Relaxed structures: ZrMoC2

Biaxial strain was applied to ZrMoC2 in the (001) plane. Positive strain is tensile. The atoms and the rest of the lattice relaxed, so that the only stress is the imposed one.

ZrMoC2 (P4/mmm), -1.5% biaxial strain in the (001) plane, relaxed in r2SCAN (VASP):
{"group": "P4/mmm", "cell": {"a": 3.163, "c": 4.521}, "sites": [["C", "1b", 0, 0, 0.5], ["C", "1c", 0.5, 0.5, 0], ["Mo", "1d", 0.5, 0.5, 0.5], ["Zr", "1a", 0, 0, 0]]}

ZrMoC2 (P4/mmm), -1.5% biaxial strain in the (001) plane, relaxed in PBEsol (GPAW):
{"group": "P4/mmm", "cell": {"a": 3.133, "c": 4.475}, "sites": [["C", "1b", 0, 0, 0.5], ["C", "1c", 0.5, 0.5, 0], ["Mo", "1d", 0.5, 0.5, 0.5], ["Zr", "1a", 0, 0, 0]]}

ZrMoC2 (P4/mmm), -0.75% biaxial strain in the (001) plane, relaxed in r2SCAN (VASP):
{"group": "P4/mmm", "cell": {"a": 3.187, "c": 4.505}, "sites": [["C", "1b", 0, 0, 0.5], ["C", "1c", 0.5, 0.5, 0], ["Mo", "1d", 0.5, 0.5, 0.5], ["Zr", "1a", 0, 0, 0]]}

ZrMoC2 (P4/mmm), -0.75% biaxial strain in the (001) plane, relaxed in PBEsol (GPAW):
{"group": "P4/mmm", "cell": {"a": 3.157, "c": 4.462}, "sites": [["C", "1b", 0, 0, 0.5], ["C", "1c", 0.5, 0.5, 0], ["Mo", "1d", 0.5, 0.5, 0.5], ["Zr", "1a", 0, 0, 0]]}

ZrMoC2 (P4/mmm), +0.75% biaxial strain in the (001) plane, relaxed in r2SCAN (VASP):
{"group": "P4/mmm", "cell": {"a": 3.236, "c": 4.478}, "sites": [["C", "1b", 0, 0, 0.5], ["C", "1c", 0.5, 0.5, 0], ["Mo", "1d", 0.5, 0.5, 0.5], ["Zr", "1a", 0, 0, 0]]}

ZrMoC2 (P4/mmm), +0.75% biaxial strain in the (001) plane, relaxed in PBEsol (GPAW):
{"group": "P4/mmm", "cell": {"a": 3.205, "c": 4.439}, "sites": [["C", "1b", 0, 0, 0.5], ["C", "1c", 0.5, 0.5, 0], ["Mo", "1d", 0.5, 0.5, 0.5], ["Zr", "1a", 0, 0, 0]]}

ZrMoC2 (P4/mmm), +1.5% biaxial strain in the (001) plane, relaxed in r2SCAN (VASP):
{"group": "P4/mmm", "cell": {"a": 3.26, "c": 4.466}, "sites": [["C", "1b", 0, 0, 0.5], ["C", "1c", 0.5, 0.5, 0], ["Mo", "1d", 0.5, 0.5, 0.5], ["Zr", "1a", 0, 0, 0]]}

ZrMoC2 (P4/mmm), +1.5% biaxial strain in the (001) plane, relaxed in PBEsol (GPAW):
{"group": "P4/mmm", "cell": {"a": 3.228, "c": 4.429}, "sites": [["C", "1b", 0, 0, 0.5], ["C", "1c", 0.5, 0.5, 0], ["Mo", "1d", 0.5, 0.5, 0.5], ["Zr", "1a", 0, 0, 0]]}

ZrMoC2 (P4/mmm), +1.5% biaxial strain in the (001) plane, other dimensions held, relaxed in r2SCAN (VASP):
{"group": "P4/mmm", "cell": {"a": 3.26, "c": 4.491}, "sites": [["C", "1b", 0, 0, 0.5], ["C", "1c", 0.5, 0.5, 0], ["Mo", "1d", 0.5, 0.5, 0.5], ["Zr", "1a", 0, 0, 0]]}

ZrMoC2 (P4/mmm), +1.5% biaxial strain in the (001) plane, other dimensions held, relaxed in PBEsol (GPAW):
{"group": "P4/mmm", "cell": {"a": 3.228, "c": 4.45}, "sites": [["C", "1b", 0, 0, 0.5], ["C", "1c", 0.5, 0.5, 0], ["Mo", "1d", 0.5, 0.5, 0.5], ["Zr", "1a", 0, 0, 0]]}
